Relaxed structures: PdF2

The crystal structure of PdF2 was changed from rutile to Pnnm or fluorite. The composition was held, and the atoms and the lattice relaxed within each structure's symmetry.

PdF2 (P42/mnm), started as rutile, relaxed in LDA (GPAW):
{"group": "P4_2/mnm", "cell": {"a": 4.711, "c": 3.467}, "sites": [["F", "4f", 0.1931, 0.8069, 0.5], ["Pd", "2a", 0, 0, 0]]}

PdF2 (P42/mnm), started as rutile, relaxed in SCAN+rVV10 (VASP):
{"group": "P4_2/mnm", "cell": {"a": 4.671, "c": 3.628}, "sites": [["F", "4f", 0.1978, 0.8022, 0.5], ["Pd", "2a", 0, 0, 0]]}

PdF2 (P42/mnm), started as rutile, relaxed in rSCAN (VASP):
{"group": "P4_2/mnm", "cell": {"a": 4.754, "c": 3.557}, "sites": [["F", "4f", 0.1974, 0.8026, 0.5], ["Pd", "2a", 0, 0, 0]]}

PdF2 (P42/mnm), started as rutile, relaxed in vdW-DF2 (SIESTA):
{"group": "P4_2/mnm", "cell": {"a": 4.967, "c": 3.605}, "sites": [["F", "4f", 0.1957, 0.8043, 0.5], ["Pd", "2a", 0, 0, 0]]}

PdF2 (Fm-3m), unstable to distortion according to a learned potential, relaxed in r2SCAN (VASP):
{"group": "Fm-3m", "cell": {"a": 5.272}, "sites": [["F", "8c", 0.25, 0.25, 0.25], ["Pd", "4a", 0, 0, 0]]}

PdF2 (Fm-3m), unstable to distortion according to a learned potential, relaxed in PBEsol (Quantum ESPRESSO):
{"group": "Fm-3m", "cell": {"a": 5.255}, "sites": [["F", "8c", 0.25, 0.25, 0.25], ["Pd", "4a", 0, 0, 0]]}

PdF2 (Fm-3m), unstable to distortion according to a learned potential, relaxed in LDA (GPAW):
{"group": "Fm-3m", "cell": {"a": 5.179}, "sites": [["F", "8c", 0.25, 0.25, 0.25], ["Pd", "4a", 0, 0, 0]]}

PdF2 (Fm-3m), unstable to distortion according to a learned potential, relaxed in SCAN+rVV10 (VASP):
{"group": "Fm-3m", "cell": {"a": 5.244}, "sites": [["F", "8c", 0.25, 0.25, 0.25], ["Pd", "4a", 0, 0, 0]]}

PdF2 (Fm-3m), unstable to distortion according to a learned potential, relaxed in rSCAN (VASP):
{"group": "Fm-3m", "cell": {"a": 5.262}, "sites": [["F", "8c", 0.25, 0.25, 0.25], ["Pd", "4a", 0, 0, 0]]}

PdF2 (Fm-3m), unstable to distortion according to a learned potential, relaxed in vdW-DF2 (SIESTA):
{"group": "Fm-3m", "cell": {"a": 5.458}, "sites": [["F", "8c", 0.25, 0.25, 0.25], ["Pd", "4a", 0, 0, 0]]}
